Relaxed structures: YAl2Si2

In YAl2Si2, every Al atom was replaced by Mg, Zn or Ga. Each began in the structure of YAl2Si2, and the atoms and the lattice relaxed within its symmetry.

YAl2Si2 (C2/m), relaxed in PBEsol:
{"group": "C2/m", "cell": {"a": 5.605, "b": 5.611, "c": 6.282, "beta": 116.08}, "sites": [["Al", "4h", 0, 0.249, 0.5], ["Si", "4i", 0.1052, 0.5, 0.2107], ["Y", "2a", 0, 0, 0]]}

YAl2Si2 (C2/m), relaxed in r2SCAN:
{"group": "C2/m", "cell": {"a": 5.634, "b": 5.64, "c": 6.295, "beta": 116.3}, "sites": [["Al", "4h", 0, 0.2493, 0.5], ["Si", "4i", 0.1064, 0.5, 0.213], ["Y", "2a", 0, 0, 0]]}

YMg2Si2 (C2/m), relaxed in PBEsol:
{"group": "C2/m", "cell": {"a": 5.849, "b": 5.851, "c": 6.45, "beta": 116.74}, "sites": [["Mg", "4h", 0, 0.25, 0.5], ["Si", "4i", 0.1021, 0.5, 0.202], ["Y", "2a", 0, 0, 0]]}

YMg2Si2 (C2/m), relaxed in r2SCAN:
{"group": "C2/m", "cell": {"a": 5.912, "b": 5.913, "c": 6.457, "beta": 116.97}, "sites": [["Mg", "4h", 0, 0.25, 0.5], ["Si", "4i", 0.1029, 0.5, 0.2034], ["Y", "2a", 0, 0, 0]]}

YZn2Si2 (C2/m), relaxed in r2SCAN:
{"group": "C2/m", "cell": {"a": 5.665, "b": 5.67, "c": 6.059, "beta": 117.21}, "sites": [["Si", "4i", 0.1092, 0.5, 0.219], ["Y", "2a", 0, 0, 0], ["Zn", "4h", 0, 0.2481, 0.5]]}

YGa2Si2 (C2/m), unstable to distortion according to a learned potential, relaxed in r2SCAN:
{"group": "C2/m", "cell": {"a": 5.716, "b": 5.772, "c": 5.947, "beta": 105.63}, "sites": [["Ga", "4h", 0, 0.2175, 0.5], ["Si", "4i", 0.0751, 0.5, 0.2006], ["Y", "2a", 0, 0, 0]]}

YZn2Si2 (C2/m), held on the lattice of YAl2Si2, relaxed in PBEsol:
{"group": "C2/m", "cell": {"a": 5.605, "b": 5.611, "c": 6.282, "beta": 116.08}, "sites": [["Si", "4i", 0.1069, 0.5, 0.2146], ["Y", "2a", 0, 0, 0], ["Zn", "4h", 0, 0.2487, 0.5]]}

YZn2Si2 (C2/m), held on the lattice of YAl2Si2, relaxed in r2SCAN:
{"group": "C2/m", "cell": {"a": 5.634, "b": 5.64, "c": 6.295, "beta": 116.3}, "sites": [["Si", "4i", 0.1073, 0.5, 0.2158], ["Y", "2a", 0, 0, 0], ["Zn", "4h", 0, 0.249, 0.5]]}
